Relaxed structures: MnCo7

Biaxial strain was applied to MnCo7 in the (001) plane. Positive strain is tensile. The atoms and the rest of the lattice relaxed, so that the only stress is the imposed one.

MnCo7 (P4/mmm), -2.4% biaxial strain in the (001) plane, spin-polarized, relaxed in PBEsol (GPAW):
{"group": "P4/mmm", "cell": {"a": 3.385, "c": 7.096}, "sites": [["Co", "1b", 0, 0, 0.5], ["Co", "1c", 0.5, 0.5, 0], ["Co", "1d", 0.5, 0.5, 0.5], ["Co", "4i", 0, 0.5, 0.249], ["Mn", "1a", 0, 0, 0]]}

MnCo7 (P4/mmm), -1.2% biaxial strain in the (001) plane, spin-polarized, relaxed in PBEsol (GPAW):
{"group": "P4/mmm", "cell": {"a": 3.426, "c": 7.015}, "sites": [["Co", "1b", 0, 0, 0.5], ["Co", "1c", 0.5, 0.5, 0], ["Co", "1d", 0.5, 0.5, 0.5], ["Co", "4i", 0, 0.5, 0.2498], ["Mn", "1a", 0, 0, 0]]}

MnCo7 (P4/mmm), +1.2% biaxial strain in the (001) plane, spin-polarized, relaxed in PBEsol (GPAW):
{"group": "P4/mmm", "cell": {"a": 3.51, "c": 6.839}, "sites": [["Co", "1b", 0, 0, 0.5], ["Co", "1c", 0.5, 0.5, 0], ["Co", "1d", 0.5, 0.5, 0.5], ["Co", "4i", 0, 0.5, 0.2508], ["Mn", "1a", 0, 0, 0]]}

MnCo7 (P4/mmm), +2.4% biaxial strain in the (001) plane, spin-polarized, relaxed in PBEsol (GPAW):
{"group": "P4/mmm", "cell": {"a": 3.551, "c": 6.742}, "sites": [["Co", "1b", 0, 0, 0.5], ["Co", "1c", 0.5, 0.5, 0], ["Co", "1d", 0.5, 0.5, 0.5], ["Co", "4i", 0, 0.5, 0.2514], ["Mn", "1a", 0, 0, 0]]}

MnCo7 (P4/mmm), +2.4% biaxial strain in the (001) plane, other dimensions held, spin-polarized, relaxed in PBEsol (GPAW):
{"group": "P4/mmm", "cell": {"a": 3.551, "c": 6.929}, "sites": [["Co", "1b", 0, 0, 0.5], ["Co", "1c", 0.5, 0.5, 0], ["Co", "1d", 0.5, 0.5, 0.5], ["Co", "4i", 0, 0.5, 0.255], ["Mn", "1a", 0, 0, 0]]}
